Relaxed structures: Co2B

In Co2B, the spins of the Co atoms were started parallel, alternating in sign from one plane of Co to the next, or absent. The atoms, the lattice and the sizes of the moments relaxed in each state.

Co2B (I4/mcm), spins ferromagnetic, relaxed in PBEsol (VASP):
{"group": "I4/mcm", "cell": {"a": 4.901, "c": 4.176}, "sites": [["B", "4a", 0, 0, 0.25], ["Co", "8h", 0.1665, 0.3335, 0.5]]}

Co2B (I4/mcm), spins ferromagnetic, relaxed in N12 (VASP):
{"group": "I4/mcm", "cell": {"a": 4.925, "c": 4.235}, "sites": [["B", "4a", 0, 0, 0.25], ["Co", "8h", 0.1663, 0.3337, 0.5]]}

Co2B (I4/mcm), spins ferromagnetic, relaxed in r2SCAN (GPAW) (doubtful):
{"group": "I4/mcm", "cell": {"a": 4.934, "c": 4.267}, "sites": [["B", "4a", 0, 0, 0.25], ["Co", "8h", 0.1686, 0.3314, 0.5]]}

Co2B (I4/mcm), spins alternating (001) planes, relaxed in PBEsol (VASP):
{"group": "I4/mcm", "cell": {"a": 4.901, "c": 4.134}, "sites": [["B", "4a", 0, 0, 0.25], ["Co", "8h", 0.1649, 0.3351, 0]]}

Co2B (I4/mcm), spins alternating (001) planes, relaxed in N12 (VASP):
{"group": "I4/mcm", "cell": {"a": 4.916, "c": 4.216}, "sites": [["B", "4a", 0, 0, 0.25], ["Co", "8h", 0.1653, 0.3347, 0]]}

Co2B (I4/mcm), no spin, relaxed in PBEsol (VASP):
{"group": "I4/mcm", "cell": {"a": 4.918, "c": 4.094}, "sites": [["B", "4a", 0, 0, 0.25], ["Co", "8h", 0.1643, 0.3357, 0.5]]}

Co2B (I4/mcm), no spin, relaxed in N12 (VASP):
{"group": "I4/mcm", "cell": {"a": 4.935, "c": 4.172}, "sites": [["B", "4a", 0, 0, 0.25], ["Co", "8h", 0.1645, 0.3355, 0.5]]}

Co2B (I4/mcm), no spin, relaxed in r2SCAN (GPAW):
{"group": "I4/mcm", "cell": {"a": 4.946, "c": 4.099}, "sites": [["B", "4a", 0, 0, 0.25], ["Co", "8h", 0.1641, 0.3359, 0.5]]}
